Relaxed structures: LiNbO2

Superlattices of LiNbO2 and LiTaO2 were built with (0001) interfaces. Each has n planes of Nb and then n of Ta, and n was varied. Each stands free: its atoms and lattice relaxed, so the two kinds of layer share one in-plane lattice. The two pure crystals are given unstrained, in the same structure.

Li2TaNbO4 (P-6m2), 1 + 1 superlattice, relaxed in r2SCAN (VASP):
{"group": "P-6m2", "cell": {"a": 2.898, "c": 10.445}, "sites": [["Li", "2g", 0, 0, 0.2504], ["Nb", "1d", "1/3", "2/3", 0.5], ["O", "2h", "1/3", "2/3", 0.1279], ["O", "2i", "2/3", "1/3", 0.3731], ["Ta", "1e", "2/3", "1/3", 0]]}

Li2TaNbO4 (P-6m2), 1 + 1 superlattice, relaxed in HSE06 (VASP):
{"group": "P-6m2", "cell": {"a": 2.887, "c": 10.445}, "sites": [["Li", "2g", 0, 0, 0.2507], ["Nb", "1d", "1/3", "2/3", 0.5], ["O", "2h", "1/3", "2/3", 0.127], ["O", "2i", "2/3", "1/3", 0.3745], ["Ta", "1e", "2/3", "1/3", 0]]}

Li2TaNbO4 (P-3m1), 2 + 2 superlattice, relaxed in HSE06 (VASP):
{"group": "P-3m1", "cell": {"a": 2.887, "c": 20.887}, "sites": [["Li", "1a", 0, 0, 0], ["Li", "1b", 0, 0, 0.5], ["Li", "2c", 0, 0, 0.2506], ["Nb", "2d", "1/3", "2/3", 0.6247], ["O", "2d", "1/3", "2/3", 0.3125], ["O", "2d", "1/3", "2/3", 0.4381], ["O", "2d", "1/3", "2/3", 0.8112], ["O", "2d", "1/3", "2/3", 0.9382], ["Ta", "2d", "1/3", "2/3", 0.1253]]}

Li2TaNbO4 (P-6m2), 3 + 3 superlattice, relaxed in r2SCAN (VASP):
{"group": "P-6m2", "cell": {"a": 2.898, "c": 31.328}, "sites": [["Li", "2g", 0, 0, 0.0834], ["Li", "2g", 0, 0, 0.2503], ["Li", "2g", 0, 0, 0.4168], ["Nb", "1f", "2/3", "1/3", 0.5], ["Nb", "2h", "1/3", "2/3", 0.3336], ["O", "2h", "1/3", "2/3", 0.1243], ["O", "2h", "1/3", "2/3", 0.2095], ["O", "2h", "1/3", "2/3", 0.4577], ["O", "2i", "2/3", "1/3", 0.0426], ["O", "2i", "2/3", "1/3", 0.2913], ["O", "2i", "2/3", "1/3", 0.3759], ["Ta", "1c", "1/3", "2/3", 0], ["Ta", "2i", "2/3", "1/3", 0.1669]]}

Li2TaNbO4 (P-6m2), 3 + 3 superlattice, relaxed in PBEsol (VASP):
{"group": "P-6m2", "cell": {"a": 2.889, "c": 31.259}, "sites": [["Li", "2g", 0, 0, 0.0835], ["Li", "2g", 0, 0, 0.2506], ["Li", "2g", 0, 0, 0.4169], ["Nb", "1f", "2/3", "1/3", 0.5], ["Nb", "2h", "1/3", "2/3", 0.3337], ["O", "2h", "1/3", "2/3", 0.1245], ["O", "2h", "1/3", "2/3", 0.2096], ["O", "2h", "1/3", "2/3", 0.4579], ["O", "2i", "2/3", "1/3", 0.0425], ["O", "2i", "2/3", "1/3", 0.2916], ["O", "2i", "2/3", "1/3", 0.3758], ["Ta", "1c", "1/3", "2/3", 0], ["Ta", "2i", "2/3", "1/3", 0.1671]]}

Li2TaNbO4 (P-6m2), 3 + 3 superlattice, relaxed in HSE06 (VASP):
{"group": "P-6m2", "cell": {"a": 2.888, "c": 31.33}, "sites": [["Li", "2g", 0, 0, 0.0836], ["Li", "2g", 0, 0, 0.2506], ["Li", "2g", 0, 0, 0.4169], ["Nb", "1f", "2/3", "1/3", 0.5], ["Nb", "2h", "1/3", "2/3", 0.3337], ["O", "2h", "1/3", "2/3", 0.1247], ["O", "2h", "1/3", "2/3", 0.2094], ["O", "2h", "1/3", "2/3", 0.4581], ["O", "2i", "2/3", "1/3", 0.0423], ["O", "2i", "2/3", "1/3", 0.2919], ["O", "2i", "2/3", "1/3", 0.3755], ["Ta", "1c", "1/3", "2/3", 0], ["Ta", "2i", "2/3", "1/3", 0.1671]]}

LiTaO2 (P63/mmc), relaxed in r2SCAN (VASP):
{"group": "P6_3/mmc", "cell": {"a": 2.894, "c": 10.471}, "sites": [["Li", "2a", 0, 0, 0], ["O", "4f", "1/3", "2/3", 0.6223], ["Ta", "2c", "1/3", "2/3", 0.25]]}
